Relaxed structures: BaZn3Ga4

In BaZn3Ga4, one Ga atom in 16 was replaced by Ge, Cd or Pb. All runs used one cell of 32 atoms, in which the atoms and the lattice relaxed.

BaZn3Ga4 (P4/mmm), relaxed in PBEsol:
{"group": "P4/mmm", "cell": {"a": 4.41, "c": 8.105}, "sites": [["Ba", "1a", 0, 0, 0], ["Ga", "4i", 0, 0.5, 0.3294], ["Zn", "1b", 0, 0, 0.5], ["Zn", "2h", 0.5, 0.5, 0.1565]]}

BaZn3Ga4 (P4/mmm), relaxed in r2SCAN+SOC:
{"group": "P4/mmm", "cell": {"a": 4.444, "c": 8.177}, "sites": [["Ba", "1a", 0, 0, 0], ["Ga", "4i", 0, 0.5, 0.3312], ["Zn", "1b", 0, 0, 0.5], ["Zn", "2h", 0.5, 0.5, 0.1586]]}

Ge substituting for Ga in BaZn3Ga4 (P4/mmm), 1 in 16, relaxed in r2SCAN:
32
Lattice="0 8.9227 0 -8.8985 0 0 4.4493 4.4613 8.1465" pbc="T T T"
Ba 0 0.006 0.001
Ba 0 4.456 0.001
Zn -6.665 2.231 1.307
Zn -2.234 2.231 1.307
Zn -6.67 6.692 1.269
Zn -2.228 6.692 1.269
Ga -4.449 2.231 2.713
Ge 0 2.231 2.682
Ga -6.646 4.489 2.695
Ga -2.253 4.489 2.695
Ga -4.449 6.692 2.7
Ga 0 6.692 2.679
Ga -6.646 8.895 2.695
Ga -2.253 8.895 2.695
Zn -4.449 4.465 4.099
Zn 0 4.47 4.052
Zn -4.449 8.919 4.099
Zn 0 8.914 4.052
Ga 0 6.692 5.449
Ga 0 11.153 5.443
Ga -2.213 4.463 5.457
Ga 2.213 4.463 5.457
Ga -4.449 6.692 5.458
Ga -2.213 8.921 5.457
Ga 2.213 8.921 5.457
Ga -4.449 11.153 5.456
Zn -2.23 11.153 6.842
Zn 2.23 11.153 6.842
Zn -2.227 6.692 6.865
Zn 2.227 6.692 6.865
Ba 0 4.464 8.143
Ba 0 8.92 8.143

Ge substituting for Ga in BaZn3Ga4 (P4/mmm), 1 in 16, relaxed in PBEsol:
32
Lattice="0 8.846 0 -8.8267 0 0 4.4133 4.423 8.0758" pbc="T T T"
Ba 0 0.005 0
Ba 0 4.418 0
Zn -6.617 6.634 1.246
Zn -2.21 6.634 1.246
Zn -6.611 2.212 1.278
Zn -2.216 2.212 1.278
Ge 0 2.211 2.647
Ga 0 6.634 2.641
Ga -4.413 2.211 2.671
Ga -6.596 4.445 2.656
Ga -2.231 4.445 2.656
Ga -4.413 6.634 2.661
Ga -6.596 8.824 2.656
Ga -2.231 8.824 2.656
Zn 0 4.431 4.02
Zn 0 8.838 4.02
Zn -4.413 4.426 4.061
Zn -4.413 8.843 4.061
Ga -2.196 4.424 5.424
Ga 2.196 4.424 5.424
Ga -4.413 6.634 5.426
Ga 0 6.634 5.419
Ga -2.196 8.845 5.424
Ga 2.196 8.845 5.424
Ga -4.413 11.057 5.423
Ga 0 11.057 5.417
Zn -2.209 6.634 6.819
Zn 2.209 6.634 6.819
Zn -2.212 11.057 6.798
Zn 2.212 11.057 6.798
Ba 0 4.425 8.072
Ba 0 8.844 8.072

Cd substituting for Ga in BaZn3Ga4 (P4/mmm), 1 in 16, relaxed in r2SCAN:
32
Lattice="0 8.9508 0 -8.9073 0 0 4.4536 4.4754 8.1979" pbc="T T T"
Ba -4.454 4.485 0.003
Ba -4.454 8.941 0.003
Zn -6.617 2.238 1.255
Zn -2.29 2.238 1.255
Zn -6.689 6.713 1.316
Zn -2.218 6.713 1.316
Ga -4.454 2.238 2.715
Cd 0 2.238 2.745
Ga -6.697 4.472 2.713
Ga -2.21 4.472 2.713
Ga -4.454 6.713 2.715
Ga 0 6.713 2.728
Ga -6.697 8.954 2.713
Ga -2.21 8.954 2.713
Zn -4.454 4.476 4.077
Zn -4.454 8.95 4.077
Zn 0 4.527 4.165
Zn 0 8.899 4.165
Ga -2.239 4.467 5.477
Ga 2.239 4.467 5.477
Ga -4.454 6.713 5.466
Ga 0 6.713 5.512
Ga -2.239 8.959 5.477
Ga 2.239 8.959 5.477
Ga -4.454 11.189 5.455
Ga 0 11.189 5.559
Zn -2.23 6.713 6.87
Zn 2.23 6.713 6.87
Zn -2.235 11.189 6.906
Zn 2.235 11.189 6.906
Ba -4.454 4.463 8.164
Ba -4.454 8.964 8.164

Cd substituting for Ga in BaZn3Ga4 (P4/mmm), 1 in 16, relaxed in PBEsol:
32
Lattice="0 8.877 0 -8.8173 0 0 4.4086 4.4385 8.1347" pbc="T T T"
Ba -4.409 4.446 0.003
Ba -4.409 8.869 0.003
Zn -6.556 2.219 1.228
Zn -2.261 2.219 1.228
Zn -6.621 6.658 1.284
Zn -2.196 6.658 1.284
Ga -4.409 2.219 2.683
Cd 0 2.219 2.716
Ga -6.63 4.434 2.678
Ga -2.187 4.434 2.678
Ga -4.409 6.658 2.683
Ga 0 6.658 2.695
Ga -6.63 8.881 2.678
Ga -2.187 8.881 2.678
Zn -4.409 4.439 4.045
Zn -4.409 8.877 4.045
Zn 0 4.489 4.131
Zn 0 8.826 4.131
Ga -4.409 6.658 5.433
Ga -4.409 11.096 5.427
Ga -2.217 4.429 5.451
Ga 2.217 4.429 5.451
Ga 0 6.658 5.483
Ga -2.217 8.887 5.451
Ga 2.217 8.887 5.451
Ga 0 11.096 5.52
Zn -2.211 6.658 6.836
Zn 2.211 6.658 6.836
Zn -2.213 11.096 6.871
Zn 2.213 11.096 6.871
Ba -4.409 4.427 8.1
Ba -4.409 8.889 8.1

Pb substituting for Ga in BaZn3Ga4 (P4/mmm), 1 in 16, relaxed in r2SCAN:
32
Lattice="0 8.9933 0 -8.9579 0 0 4.479 4.4966 8.2008" pbc="T T T"
Zn -6.586 2.248 1.238
Zn -2.372 2.248 1.238
Zn -6.724 6.745 1.279
Zn -2.234 6.745 1.279
Ga -4.479 2.248 2.733
Pb 0 2.248 2.696
Ga -6.692 4.55 2.71
Ga -2.266 4.55 2.71
Ga -4.479 6.745 2.712
Ga 0 6.745 2.693
Ga -6.692 8.94 2.71
Ga -2.266 8.94 2.71
Zn -4.479 4.501 4.105
Zn -4.479 8.989 4.105
Zn 0 4.605 4.185
Zn 0 8.885 4.185
Ga -2.253 4.496 5.493
Ga 2.253 4.496 5.493
Ga -4.479 6.745 5.488
Ga -2.253 8.994 5.493
Ga 2.253 8.994 5.493
Ga -4.479 11.242 5.473
Ga 0 6.745 5.553
Ga 0 11.242 5.584
Zn -2.249 6.745 6.888
Zn 2.249 6.745 6.888
Zn -2.257 11.242 6.889
Zn 2.257 11.242 6.889
Ba -4.479 4.477 8.163
Ba -4.479 9.013 8.163
Ba 0 9.012 8.189
Ba 0 13.471 8.189

Pb substituting for Ga in BaZn3Ga4 (P4/mmm), 1 in 16, relaxed in PBEsol:
32
Lattice="0 8.9119 0 -8.8857 0 0 4.4428 4.456 8.1317" pbc="T T T"
Zn -6.531 2.228 1.214
Zn -2.355 2.228 1.214
Zn -6.67 6.684 1.252
Zn -2.216 6.684 1.252
Ga -4.443 2.228 2.701
Pb 0 2.228 2.664
Ga -6.64 4.504 2.671
Ga -2.246 4.504 2.671
Ga -4.443 6.684 2.67
Ga 0 6.684 2.654
Ga -6.64 8.864 2.671
Ga -2.246 8.864 2.671
Zn -4.443 4.461 4.07
Zn -4.443 8.907 4.07
Zn 0 4.564 4.151
Zn 0 8.804 4.151
Ga -4.443 11.14 5.442
Ga -2.235 4.453 5.461
Ga 2.235 4.453 5.461
Ga -4.443 6.684 5.453
Ga 0 6.684 5.529
Ga -2.235 8.915 5.461
Ga 2.235 8.915 5.461
Ga 0 11.14 5.552
Zn -2.236 6.684 6.842
Zn 2.236 6.684 6.842
Zn -2.24 11.14 6.847
Zn 2.24 11.14 6.847
Ba -4.443 4.438 8.093
Ba -4.443 8.93 8.093
Ba 0 8.931 8.12
Ba 0 13.349 8.12

Pb substituting for Ga in BaZn3Ga4 (P4/mmm), 1 in 16, relaxed in r2SCAN+SOC:
32
Lattice="0 8.9874 0 -8.9567 0 0 4.4784 4.4937 8.1996" pbc="T T T"
Zn -6.586 2.247 1.24
Zn -2.371 2.247 1.24
Zn -6.723 6.741 1.276
Zn -2.234 6.741 1.276
Ga -4.478 2.247 2.735
Pb 0 2.247 2.689
Ga -6.686 4.55 2.71
Ga -2.27 4.55 2.71
Ga -4.478 6.741 2.71
Ga 0 6.741 2.691
Ga -6.686 8.931 2.71
Ga -2.27 8.931 2.71
Zn -4.478 4.499 4.109
Zn -4.478 8.982 4.109
Zn 0 4.599 4.179
Zn 0 8.882 4.179
Ga -2.249 4.493 5.491
Ga 2.249 4.493 5.491
Ga -4.478 6.741 5.489
Ga -2.249 8.988 5.491
Ga 2.249 8.988 5.491
Ga -4.478 11.234 5.474
Ga 0 6.741 5.552
Ga 0 11.234 5.581
Zn -2.247 6.741 6.888
Zn 2.247 6.741 6.888
Zn -2.257 11.234 6.888
Zn 2.257 11.234 6.888
Ba -4.478 4.477 8.163
Ba -4.478 9.004 8.163
Ba 0 9.006 8.188
Ba 0 13.462 8.188
